Relaxed structures: SrCuZn2Ga

In SrCuZn2Ga, every Cu atom was replaced by Li, Pt or Au. Each began in the structure of SrCuZn2Ga, and the atoms and the lattice relaxed within its symmetry.

SrCuZn2Ga (Imm2), relaxed in PBEsol+D3(BJ) (VASP):
{"group": "Imm2", "cell": {"a": 4.158, "b": 4.174, "c": 10.421}, "sites": [["Cu", "2a", 0, 0, 0.6213], ["Ga", "2b", 0, 0.5, 0.2448], ["Sr", "2a", 0, 0, 0.0003], ["Zn", "2a", 0, 0, 0.3863], ["Zn", "2b", 0, 0.5, 0.7467]]}

SrCuZn2Ga (Imm2), relaxed in r2SCAN+SOC (our DFT code):
{"group": "Imm2", "cell": {"a": 4.302, "b": 4.318, "c": 10.45}, "sites": [["Cu", "2a", 0, 0, 0.6259], ["Ga", "2b", 0, 0.5, 0.2443], ["Sr", "2a", 0, 0, 0.9996], ["Zn", "2a", 0, 0, 0.3836], ["Zn", "2b", 0, 0.5, 0.7459]]}

SrCuZn2Ga (Imm2), relaxed in OFR2 (VASP):
{"group": "Imm2", "cell": {"a": 4.253, "b": 4.275, "c": 10.397}, "sites": [["Cu", "2a", 0, 0, 0.6248], ["Ga", "2b", 0, 0.5, 0.2445], ["Sr", "2a", 0, 0, 0.9997], ["Zn", "2a", 0, 0, 0.3842], ["Zn", "2b", 0, 0.5, 0.7462]]}

SrCuZn2Ga (Imm2), relaxed in HSE06 (our DFT code):
{"group": "Imm2", "cell": {"a": 4.345, "b": 4.356, "c": 10.685}, "sites": [["Cu", "2a", 0, 0, 0.6248], ["Ga", "2b", 0, 0.5, 0.2441], ["Sr", "2a", 0, 0, 0.9999], ["Zn", "2a", 0, 0, 0.3847], ["Zn", "2b", 0, 0.5, 0.7459]]}

SrCuZn2Ga (Imm2), relaxed in HSE12+SOC (our DFT code):
{"group": "Imm2", "cell": {"a": 4.356, "b": 4.36, "c": 10.646}, "sites": [["Cu", "2a", 0, 0, 0.6254], ["Ga", "2b", 0, 0.5, 0.2441], ["Sr", "2a", 0, 0, 0.9998], ["Zn", "2a", 0, 0, 0.384], ["Zn", "2b", 0, 0.5, 0.7461]]}

SrCuZn2Ga (Imm2), relaxed in LDA (SIESTA):
{"group": "Imm2", "cell": {"a": 4.199, "b": 4.214, "c": 10.203}, "sites": [["Cu", "2a", 0, 0, 0.6236], ["Ga", "2b", 0, 0.5, 0.2443], ["Sr", "2a", 0, 0, 0.0001], ["Zn", "2a", 0, 0, 0.385], ["Zn", "2b", 0, 0.5, 0.7464]]}

SrLiZn2Ga (Imm2), unstable to distortion according to a learned potential, relaxed in PBEsol (our DFT code):
{"group": "Imm2", "cell": {"a": 4.412, "b": 4.452, "c": 10.449}, "sites": [["Ga", "2b", 0, 0.5, 0.2501], ["Li", "2a", 0, 0, 0.3785], ["Sr", "2a", 0, 0, 0.0018], ["Zn", "2a", 0, 0, 0.6296], ["Zn", "2b", 0, 0.5, 0.7405]]}

SrLiZn2Ga (Imm2), unstable to distortion according to a learned potential, relaxed in r2SCAN+SOC (our DFT code):
{"group": "Imm2", "cell": {"a": 4.468, "b": 4.508, "c": 10.499}, "sites": [["Ga", "2b", 0, 0.5, 0.2499], ["Li", "2a", 0, 0, 0.3779], ["Sr", "2a", 0, 0, 0.0013], ["Zn", "2a", 0, 0, 0.6332], ["Zn", "2b", 0, 0.5, 0.7384]]}

SrLiZn2Ga (Imm2), unstable to distortion according to a learned potential, relaxed in OFR2 (VASP):
{"group": "Imm2", "cell": {"a": 4.408, "b": 4.452, "c": 10.472}, "sites": [["Ga", "2b", 0, 0.5, 0.2495], ["Li", "2a", 0, 0, 0.3783], ["Sr", "2a", 0, 0, 0.0012], ["Zn", "2a", 0, 0, 0.6314], ["Zn", "2b", 0, 0.5, 0.7402]]}

SrLiZn2Ga (Imm2), unstable to distortion according to a learned potential, relaxed in HSE06 (our DFT code):
{"group": "Imm2", "cell": {"a": 4.441, "b": 4.496, "c": 10.888}, "sites": [["Ga", "2b", 0, 0.5, 0.2513], ["Li", "2a", 0, 0, 0.3782], ["Sr", "2a", 0, 0, 0.002], ["Zn", "2a", 0, 0, 0.627], ["Zn", "2b", 0, 0.5, 0.7422]]}

SrLiZn2Ga (Imm2), unstable to distortion according to a learned potential, relaxed in HSE12+SOC (our DFT code):
{"group": "Imm2", "cell": {"a": 4.438, "b": 4.497, "c": 10.893}, "sites": [["Ga", "2b", 0, 0.5, 0.2514], ["Li", "2a", 0, 0, 0.3783], ["Sr", "2a", 0, 0, 0.0019], ["Zn", "2a", 0, 0, 0.6274], ["Zn", "2b", 0, 0.5, 0.7416]]}

SrLiZn2Ga (Imm2), unstable to distortion according to a learned potential, relaxed in LDA (SIESTA):
{"group": "Imm2", "cell": {"a": 4.33, "b": 4.366, "c": 10.207}, "sites": [["Ga", "2b", 0, 0.5, 0.2514], ["Li", "2a", 0, 0, 0.3795], ["Sr", "2a", 0, 0, 0.9998], ["Zn", "2a", 0, 0, 0.628], ["Zn", "2b", 0, 0.5, 0.7419]]}

SrPtZn2Ga (Imm2), relaxed in PBEsol (our DFT code):
{"group": "Imm2", "cell": {"a": 4.223, "b": 4.33, "c": 10.748}, "sites": [["Ga", "2b", 0, 0.5, 0.2467], ["Pt", "2a", 0, 0, 0.6195], ["Sr", "2a", 0, 0, 0.0008], ["Zn", "2a", 0, 0, 0.3856], ["Zn", "2b", 0, 0.5, 0.7467]]}

SrPtZn2Ga (Imm2), relaxed in r2SCAN+SOC (our DFT code):
{"group": "Imm2", "cell": {"a": 4.27, "b": 4.384, "c": 10.714}, "sites": [["Ga", "2b", 0, 0.5, 0.2462], ["Pt", "2a", 0, 0, 0.6213], ["Sr", "2a", 0, 0, 0.0006], ["Zn", "2a", 0, 0, 0.3855], ["Zn", "2b", 0, 0.5, 0.7458]]}

SrPtZn2Ga (Imm2), relaxed in OFR2 (VASP):
{"group": "Imm2", "cell": {"a": 4.233, "b": 4.344, "c": 10.69}, "sites": [["Ga", "2b", 0, 0.5, 0.2469], ["Pt", "2a", 0, 0, 0.6203], ["Sr", "2a", 0, 0, 0.0004], ["Zn", "2a", 0, 0, 0.3848], ["Zn", "2b", 0, 0.5, 0.747]]}

SrPtZn2Ga (Imm2), relaxed in HSE06 (our DFT code):
{"group": "Imm2", "cell": {"a": 4.269, "b": 4.461, "c": 10.867}, "sites": [["Ga", "2b", 0, 0.5, 0.2467], ["Pt", "2a", 0, 0, 0.6221], ["Sr", "2a", 0, 0, 0.0005], ["Zn", "2a", 0, 0, 0.3885], ["Zn", "2b", 0, 0.5, 0.7417]]}

SrPtZn2Ga (Imm2), relaxed in HSE12+SOC (our DFT code):
{"group": "Imm2", "cell": {"a": 4.273, "b": 4.474, "c": 10.802}, "sites": [["Ga", "2b", 0, 0.5, 0.2463], ["Pt", "2a", 0, 0, 0.6231], ["Sr", "2a", 0, 0, 0.0005], ["Zn", "2a", 0, 0, 0.389], ["Zn", "2b", 0, 0.5, 0.7405]]}

SrPtZn2Ga (Imm2), relaxed in LDA (SIESTA):
{"group": "Imm2", "cell": {"a": 4.16, "b": 4.271, "c": 10.612}, "sites": [["Ga", "2b", 0, 0.5, 0.2478], ["Pt", "2a", 0, 0, 0.6176], ["Sr", "2a", 0, 0, 0.002], ["Zn", "2a", 0, 0, 0.3837], ["Zn", "2b", 0, 0.5, 0.7483]]}

SrAuZn2Ga (Imm2), relaxed in PBEsol (our DFT code):
{"group": "Imm2", "cell": {"a": 4.326, "b": 4.33, "c": 10.819}, "sites": [["Au", "2a", 0, 0, 0.6163], ["Ga", "2b", 0, 0.5, 0.2523], ["Sr", "2a", 0, 0, 0.9995], ["Zn", "2a", 0, 0, 0.3784], ["Zn", "2b", 0, 0.5, 0.7529]]}

SrAuZn2Ga (Imm2), relaxed in PBEsol+D3(BJ) (VASP):
{"group": "Imm2", "cell": {"a": 4.223, "b": 4.238, "c": 10.833}, "sites": [["Au", "2a", 0, 0, 0.6143], ["Ga", "2b", 0, 0.5, 0.253], ["Sr", "2a", 0, 0, 0.999], ["Zn", "2a", 0, 0, 0.3797], ["Zn", "2b", 0, 0.5, 0.7534]]}

SrAuZn2Ga (Imm2), relaxed in r2SCAN+SOC (our DFT code):
{"group": "Imm2", "cell": {"a": 4.368, "b": 4.375, "c": 10.801}, "sites": [["Au", "2a", 0, 0, 0.3822], ["Ga", "2b", 0, 0.5, 0.2484], ["Sr", "2a", 0, 0, 0], ["Zn", "2a", 0, 0, 0.6226], ["Zn", "2b", 0, 0.5, 0.7474]]}

SrAuZn2Ga (Imm2), relaxed in OFR2 (VASP):
{"group": "Imm2", "cell": {"a": 4.339, "b": 4.346, "c": 10.735}, "sites": [["Au", "2a", 0, 0, 0.3829], ["Ga", "2b", 0, 0.5, 0.2476], ["Sr", "2a", 0, 0, 0.0002], ["Zn", "2a", 0, 0, 0.6235], ["Zn", "2b", 0, 0.5, 0.7464]]}

SrAuZn2Ga (Imm2), relaxed in HSE06 (our DFT code):
{"group": "Imm2", "cell": {"a": 4.386, "b": 4.393, "c": 11.078}, "sites": [["Au", "2a", 0, 0, 0.617], ["Ga", "2b", 0, 0.5, 0.2509], ["Sr", "2a", 0, 0, 0.0001], ["Zn", "2a", 0, 0, 0.3802], ["Zn", "2b", 0, 0.5, 0.7513]]}

SrAuZn2Ga (Imm2), relaxed in HSE12+SOC (our DFT code):
{"group": "Imm2", "cell": {"a": 4.389, "b": 4.4, "c": 10.992}, "sites": [["Au", "2a", 0, 0, 0.3819], ["Ga", "2b", 0, 0.5, 0.2503], ["Sr", "2a", 0, 0, 0.9997], ["Zn", "2a", 0, 0, 0.6197], ["Zn", "2b", 0, 0.5, 0.7491]]}

SrAuZn2Ga (Imm2), relaxed in LDA (SIESTA):
{"group": "Imm2", "cell": {"a": 4.239, "b": 4.253, "c": 10.815}, "sites": [["Au", "2a", 0, 0, 0.6138], ["Ga", "2b", 0, 0.5, 0.2533], ["Sr", "2a", 0, 0, 0.0002], ["Zn", "2a", 0, 0, 0.3778], ["Zn", "2b", 0, 0.5, 0.7543]]}

SrAuZn2Ga (Imm2), held on the lattice of SrCuZn2Ga, relaxed in r2SCAN (our DFT code):
{"group": "Imm2", "cell": {"a": 4.299, "b": 4.319, "c": 10.458}, "sites": [["Au", "2a", 0, 0, 0.617], ["Ga", "2b", 0, 0.5, 0.2533], ["Sr", "2a", 0, 0, 0.9998], ["Zn", "2a", 0, 0, 0.3752], ["Zn", "2b", 0, 0.5, 0.7541]]}

SrAuZn2Ga (Imm2), held on the lattice of SrCuZn2Ga, relaxed in PBEsol (our DFT code):
{"group": "Imm2", "cell": {"a": 4.246, "b": 4.268, "c": 10.447}, "sites": [["Au", "2a", 0, 0, 0.6161], ["Ga", "2b", 0, 0.5, 0.2536], ["Sr", "2a", 0, 0, 0.9992], ["Zn", "2a", 0, 0, 0.3767], ["Zn", "2b", 0, 0.5, 0.7538]]}

SrAuZn2Ga (Imm2), held on the lattice of SrCuZn2Ga, relaxed in r2SCAN+SOC (our DFT code):
{"group": "Imm2", "cell": {"a": 4.302, "b": 4.318, "c": 10.449}, "sites": [["Au", "2a", 0, 0, 0.6176], ["Ga", "2b", 0, 0.5, 0.2528], ["Sr", "2a", 0, 0, 0.9997], ["Zn", "2a", 0, 0, 0.376], ["Zn", "2b", 0, 0.5, 0.7533]]}

SrAuZn2Ga (Imm2), held on the lattice of SrCuZn2Ga, relaxed in OFR2 (VASP):
{"group": "Imm2", "cell": {"a": 4.253, "b": 4.275, "c": 10.397}, "sites": [["Au", "2a", 0, 0, 0.6166], ["Ga", "2b", 0, 0.5, 0.2535], ["Sr", "2a", 0, 0, 0.9994], ["Zn", "2a", 0, 0, 0.3757], ["Zn", "2b", 0, 0.5, 0.7542]]}

SrAuZn2Ga (Imm2), held on the lattice of SrCuZn2Ga, relaxed in HSE06 (our DFT code):
{"group": "Imm2", "cell": {"a": 4.345, "b": 4.355, "c": 10.685}, "sites": [["Au", "2a", 0, 0, 0.6176], ["Ga", "2b", 0, 0.5, 0.2515], ["Sr", "2a", 0, 0, 0.9997], ["Zn", "2a", 0, 0, 0.3784], ["Zn", "2b", 0, 0.5, 0.7522]]}

SrAuZn2Ga (Imm2), held on the lattice of SrCuZn2Ga, relaxed in HSE12+SOC (our DFT code):
{"group": "Imm2", "cell": {"a": 4.356, "b": 4.361, "c": 10.646}, "sites": [["Au", "2a", 0, 0, 0.6187], ["Ga", "2b", 0, 0.5, 0.2505], ["Sr", "2a", 0, 0, 0.9998], ["Zn", "2a", 0, 0, 0.3789], ["Zn", "2b", 0, 0.5, 0.7515]]}

SrAuZn2Ga (Imm2), held on the lattice of SrCuZn2Ga, relaxed in LDA (SIESTA):
{"group": "Imm2", "cell": {"a": 4.198, "b": 4.214, "c": 10.203}, "sites": [["Au", "2a", 0, 0, 0.6154], ["Ga", "2b", 0, 0.5, 0.2541], ["Sr", "2a", 0, 0, 0.9999], ["Zn", "2a", 0, 0, 0.3748], ["Zn", "2b", 0, 0.5, 0.7552]]}
